Relaxed structures: Pb5S4Se

Films of Pb5S4Se with (100) faces were cut to different thicknesses. Each has the bulk's composition, and bare surfaces. Indices refer to the conventional cell of the ordered crystal (C2/m). On the cubic axes of the simpler crystal in which S and Se aren't told apart, (100) is of the type {211}. The in-plane lattice was held at the bulk's, and all atoms relaxed.

Pb5S4Se (C2/m), relaxed in r2SCAN (VASP):
{"group": "C2/m", "cell": {"a": 14.104, "b": 4.253, "c": 10.423, "beta": 119.49}, "sites": [["Pb", "2c", 0, 0, 0.5], ["Pb", "4i", 0.103, 0.5, 0.8953], ["Pb", "4i", 0.2022, 0, 0.3049], ["S", "4i", 0.0974, 0.5, 0.3979], ["S", "4i", 0.2015, 0, 0.7968], ["Se", "2a", 0, 0, 0]]}

The (100) surface of Pb5S4Se (C2/m), 6.2 Å film, relaxed in r2SCAN (VASP):
10
Lattice="4.2532 0 0 0 10.4206 0 0 0 17.9977" pbc="T T F"
S 2.127 0.233 6.594
Pb 2.127 5.102 7.041
Pb 0 9.074 7.168
S 0 3.739 8.151
Pb 2.127 1.739 8.999
Se 2.127 6.949 8.999
S 0 10.16 9.847
Pb 0 4.825 10.829
Pb 2.127 8.796 10.956
S 2.127 3.245 11.404

The (100) surface of Pb5S4Se (C2/m), 12.3 Å film, relaxed in r2SCAN (VASP):
20
Lattice="4.2532 0 0 0 10.4206 0 0 0 24.1708" pbc="T T F"
S 2.127 0.153 6.628
Pb 2.127 5.215 6.793
Pb 0 9.107 7.512
S 0 3.765 7.668
Pb 2.127 1.671 8.839
Se 2.127 6.901 9.07
S 0 0.06 9.987
Pb 0 5.231 10.297
S 2.127 3.333 11.622
Pb 2.127 8.674 11.559
S 0 7.094 12.549
Pb 0 1.754 12.612
Pb 2.127 5.197 13.873
S 2.127 10.367 14.184
Se 0 3.526 15.101
Pb 0 8.756 15.332
S 2.127 6.662 16.503
Pb 2.127 1.32 16.659
Pb 0 5.212 17.378
S 0 10.274 17.543

The (100) surface of Pb5S4Se (C2/m), 18.5 Å film, relaxed in r2SCAN (VASP):
30
Lattice="4.2532 0 0 0 10.4206 0 0 0 30.3439" pbc="T T F"
S 2.127 0.175 6.706
Pb 2.127 5.082 6.842
Pb 0 9.081 7.546
S 0 3.642 7.786
Pb 2.127 1.642 8.924
Se 2.127 6.863 9
S 0 10.392 10.069
Pb 0 5.201 10.314
Pb 2.127 8.715 11.534
S 2.127 3.476 11.655
Pb 0 1.759 12.665
S 0 7.038 12.686
Pb 2.127 5.267 13.886
S 2.127 10.379 13.892
Se 0 3.478 15.172
Pb 0 8.688 15.172
Pb 2.127 1.689 16.458
S 2.127 6.997 16.452
Pb 0 5.197 17.679
S 0 10.338 17.658
S 2.127 3.48 18.689
Pb 2.127 8.661 18.809
Pb 0 1.755 20.03
S 0 6.985 20.275
Se 2.127 0.093 21.344
Pb 2.127 5.314 21.42
S 0 3.314 22.558
Pb 0 8.296 22.798
Pb 2.127 1.874 23.502
S 2.127 6.781 23.638
